Relaxed structures: ScInN2

Biaxial strain was applied to ScInN2 in the (001) plane. Positive strain is tensile. Indices refer to the conventional cell of the ordered crystal (C2/m). On the cubic axes of the simpler crystal in which Sc and In aren't told apart, (001) is of the type {511}. The atoms and the rest of the lattice relaxed, so that the only stress is the imposed one.

ScInN2 (C2/m), +1% biaxial strain in the (001) plane, relaxed in PBEsol (VASP):
{"group": "C2/m", "cell": {"a": 16.891, "b": 3.263, "c": 5.561, "beta": 109.21}, "sites": [["In", "2b", 0, 0.5, 0], ["In", "4i", 0.1673, 0.5, 0.5047], ["N", "4i", 0.0826, 0.5, 0.7488], ["N", "4i", 0.084, 0, 0.2525], ["N", "4i", 0.2471, 0.5, 0.2332], ["Sc", "2c", 0, 0, 0.5], ["Sc", "4i", 0.1662, 0, 0.0013]]}

ScInN2 (C2/m), +2% biaxial strain in the (001) plane, relaxed in PBEsol (VASP):
{"group": "C2/m", "cell": {"a": 16.912, "b": 3.295, "c": 5.535, "beta": 108.29}, "sites": [["In", "2b", 0, 0.5, 0], ["In", "4i", 0.1671, 0.5, 0.5032], ["N", "4i", 0.0827, 0.5, 0.7482], ["N", "4i", 0.0837, 0, 0.2517], ["N", "4i", 0.2467, 0.5, 0.2331], ["Sc", "2c", 0, 0, 0.5], ["Sc", "4i", 0.1663, 0, 0.0009]]}

ScInN2 (C2/m), +3% biaxial strain in the (001) plane, relaxed in PBEsol (VASP):
{"group": "C2/m", "cell": {"a": 16.928, "b": 3.328, "c": 5.512, "beta": 107.35}, "sites": [["In", "2b", 0, 0.5, 0], ["In", "4i", 0.1669, 0.5, 0.5014], ["N", "4i", 0.0829, 0.5, 0.7474], ["N", "4i", 0.0834, 0, 0.2505], ["N", "4i", 0.2462, 0.5, 0.2327], ["Sc", "2c", 0, 0, 0.5], ["Sc", "4i", 0.1664, 0, 0.0003]]}

ScInN2 (C2/m), +3% biaxial strain in the (001) plane, other dimensions held, relaxed in PBEsol (VASP):
{"group": "C2/m", "cell": {"a": 17.177, "b": 3.328, "c": 5.608, "beta": 108.79}, "sites": [["In", "2b", 0, 0.5, 0], ["In", "4i", 0.1671, 0.5, 0.5036], ["N", "4i", 0.0827, 0.5, 0.7485], ["N", "4i", 0.0839, 0, 0.252], ["N", "4i", 0.2468, 0.5, 0.2329], ["Sc", "2c", 0, 0, 0.5], ["Sc", "4i", 0.1664, 0, 0.0015]]}
